HfPt2SeTe5 (P3m1)

The starting structure is that of PtTe2 (P-3m1), with 1/6 of the Te replaced by Se and 1/3 of the Pt replaced by Hf in one ordered arrangement.

Method
Structure relaxed by PBE+D3(BJ) in the program VASP.

Computing times, on virtual CPUs of a shared server
Method | k-points | One run
PBE+D3(BJ) (VASP) | 10×10×2 | not given
r2SCAN (GPAW) | 10×10×2 | 2.7 min on 6 CPUs
HSE06 (VASP) | 5×5×1 | not given
One run is the wall time to compute the 9-atom cell from scratch, at fixed geometry with those k-points, plus any analysis of its bands, orbitals and charges, which differs between methods.

The density of states is a broadened average over interpolated bands, and can be 20% or more from the value at the Fermi level itself.

Structure
The crystal is trigonal (P3m1). Its primitive cell in POSCAR format:
HfPt2SeTe5
1.0
1.9856 -3.4392 0
-3.9712 0 0
0 0 -16.7146
Se Te Hf Pt
1 5 1 2
Direct
0 0 0.4284
0 0 0.7594
0.6667 0.3333 0.9052
0.6667 0.3333 0.593
0 0 0.0715
0.6667 0.3333 0.2353
0.3333 0.6667 0.3422
0.3333 0.6667 0.9878
0.3333 0.6667 0.6772

Properties
Property | PBE+D3(BJ)
Formation energy (eV/atom) | −0.588
Volume per atom (Å³) | 25.37
Density of states at E_F (states/eV per atom) | 0.29

It has no band gap in PBE+D3(BJ), and the states at the Fermi level are mainly Te p, Hf d and Pt d.